Trigonal Hf2Zr2TiS10 from first principles

This crystal was derived from Hf2Zr2TiO10 (R3m; itself made from HfO2 by substitution) by replacing O by S.

We optimised the atoms and lattice with plane-wave r2SCAN in VASP, keeping the symmetry. For comparison we relaxed it with PBEsol (VASP) and the machine-learned potential MACE-MPA-0.

Computing times, on virtual CPUs of a shared Intel Xeon server
Method | k-points | One run
r2SCAN (VASP) | 8×8×8 | not given
PBEsol (VASP) | 8×8×8 | not given
MACE-MPA-0 | n/a | under 1 s on 1 CPU
PBEsol+DMFT (w2dynamics) | 8×8×8 | 24 min on 8 CPUs
One run is the wall time to compute the 15-atom cell from scratch, at fixed geometry with those k-points, plus any analysis of its bands, orbitals and charges, which differs between methods. DMFT's k-points and times are for primitive cells, which can have fewer atoms, and one run covers its bands and all the iterations of its loop.

The cell's proportions changed by 31% as it relaxed. A machine-learned potential finds that this structure, once disturbed, distorts and gains at least 219 meV per atom. The formation energy's elemental references include the S8 molecule. The density of states is a broadened average over interpolated bands, and can be 20% or more from the value at the Fermi level itself.

The crystal is trigonal (R3m). Its primitive cell in extended XYZ format, in Å:
15
Lattice="-4.6734 0 0 2.3367 -4.0473 0 2.3367 1.3491 14.9036" pbc="T T T"
S 0 -2.698 12.516
S 2.337 -1.349 14.557
S 2.337 -1.349 9.39
S 0 0 11.432
S 0 0 6.365
S 0 -2.698 8.411
S 0 -2.698 3.234
S -2.337 -1.349 5.352
S -2.337 -1.349 0.571
S 0 0 2.694
Ti -2.337 -1.349 2.964
Zr 2.337 -1.349 11.967
Zr 0 -2.698 5.825
Hf 0 0 0.147
Hf 0 0 8.899

Formation energy (eV/atom): r2SCAN gives −1.401, PBEsol gives −1.290, MACE-MPA-0 gives −1.260
Volume per atom (Å³): r2SCAN gives 18.79, PBEsol gives 17.82, MACE-MPA-0 gives 17.95
Bulk modulus (GPa): MACE-MPA-0 gives 90
Density of states within 0.4 eV of E_F (states/eV per atom): r2SCAN gives 0.26, PBEsol gives 0.32

It has no band gap in r2SCAN, and the states at the Fermi level are mainly Ti d and Zr d. Dynamical mean-field theory (PBEsol+DMFT in w2dynamics; U = 4.6 eV and J = 0.57 eV on Ti d; a static U of 3 eV on S p) describes the paramagnet at 600 K. Such results depend on U and J, and some true Mott insulators stay metals. The paramagnet is a Fermi liquid. It has a mass enhancement of 1.1 and no large unscreened d moment.

At 0 K, MACE-MPA-0 finds no imaginary vibration in a supercell of 60 atoms.